Crystal record: La3Y3Nb2O14 (C2)

La3Y3Nb2O14 was modelled from La3NbO7 (Cmcm) by replacing 50% of the La by Y in an ordered pattern.

Method
We optimised the atoms and lattice with plane-wave r2SCAN in VASP, keeping the symmetry. We then ran the hybrid PBE0@PBE (GPAW) on the result. For comparison we relaxed it with LDA (GPAW).

Computing times, on virtual CPUs of a shared server
Method | k-points | One run
r2SCAN (VASP) | 3×3×3 | not given
r2SCAN (GPAW) | 3×3×3 | 64 min on 8 CPUs
LDA (GPAW) | 3×3×3 | 6.3 min on 8 CPUs
rSCAN (VASP) | 3×3×3 | not given
PBE0@PBE (GPAW) | 2×2×2 | 7.6 min on 6 CPUs
One run is the wall time to compute the 22-atom cell from scratch, at fixed geometry with those k-points, plus any analysis of its bands, orbitals and charges, which differs between methods.

A machine-learned potential finds that this structure, once disturbed, distorts and gains at least 10 meV per atom.

Structure
data_La3Y3Nb2O14
_symmetry_space_group_name_H-M 'C2'
_symmetry_Int_Tables_number 5
_cell_length_a 7.443
_cell_length_b 10.801
_cell_length_c 7.643
_cell_angle_alpha 90
_cell_angle_beta 90.08
_cell_angle_gamma 90
loop_
_atom_site_label
_atom_site_fract_x
_atom_site_fract_y
_atom_site_fract_z
O1 0.0705 0.5073 0.2498
O2 0.483 0.3593 0.2632
O3 0.0275 0.1222 0.7385
O4 0.3057 0.1302 0.0219
O5 0.1823 0.3748 0.5456
O6 0.3176 0.8745 0.0467
O7 0.3054 0.1281 0.4756
Nb1 0 0.5063 0
Nb2 0 0.5063 0.5
Y1 0.2152 0.729 0.2541
La1 0.1983 0.2732 0.2531
Y2 0 0.995 0.5
La2 0 0.9952 0

Stability
At 0 K, the machine-learned potential MACE-MPA-0 finds it unstable, with imaginary vibration at the zone centre (down to 119i cm⁻¹).

Properties
Band gap (eV): r2SCAN gives 3.31, PBE0@PBE gives 5.53, LDA gives 2.91
Formation energy (eV/atom): r2SCAN gives −3.662, LDA gives −3.693
Volume per atom (Å³): r2SCAN gives 13.97, LDA gives 13.25
Harmonic-mean hole mass (m_e): r2SCAN gives 1.75

In r2SCAN the gap is indirect; the valence edge is mainly O p; the conduction edge is mainly Nb d.